Bi2PCl (P3m1)

This crystal was derived from As2PBr (P3m1; itself made from BiSe by substitution) by replacing Br by Cl, then replacing As by Bi.

Method
VASP relaxed the cell in rev-vdW-DF2, with PBE PAW potentials (P, Cl, Bi_d), a 520 eV cutoff, Gaussian smearing of 0.1 eV.

Computing times, on virtual CPUs of a shared server
Method | k-points | One run
rev-vdW-DF2 (VASP) | 9×9×2 | 2.5 min on 16 CPUs
r2SCAN+rVV10 (VASP) | 9×9×2 | 29 min on 2 CPUs
HSE06 (VASP) | 5×5×1 | 7.2 min on 6 CPUs
One run is the wall time to compute the 12-atom cell from scratch, at fixed geometry with those k-points, plus any analysis of its bands, orbitals and charges, which differs between methods.

A machine-learned potential finds that this structure, once disturbed, distorts and gains at least 83 meV per atom. The density of states is a broadened average over interpolated bands, and can be 20% or more from the value at the Fermi level itself.

Structure
The crystal is trigonal (P3m1). Its primitive cell in POSCAR format:
Bi2PCl
1.0
4.1734 0 0
-2.0867 3.6143 0
0 0 22.3693
P Bi Cl
3 6 3
Direct
0 0 0.6334
0 0 0.3563
0.6667 0.3333 0.2007
0.6667 0.3333 0.4481
0.3333 0.6667 0.5352
0.6667 0.3333 0.6949
0.3333 0.6667 0.2929
0 0 0.8858
0 0 0.137
0.3333 0.6667 0.8157
0.6667 0.3333 0.947
0.3333 0.6667 0.053

Properties
Property | rev-vdW-DF2
Volume per atom (Å³) | 28.12
Density of states within 0.4 eV of E_F (states/eV per atom) | 0.39

It has no band gap in rev-vdW-DF2, and the states at the Fermi level are mainly Bi p.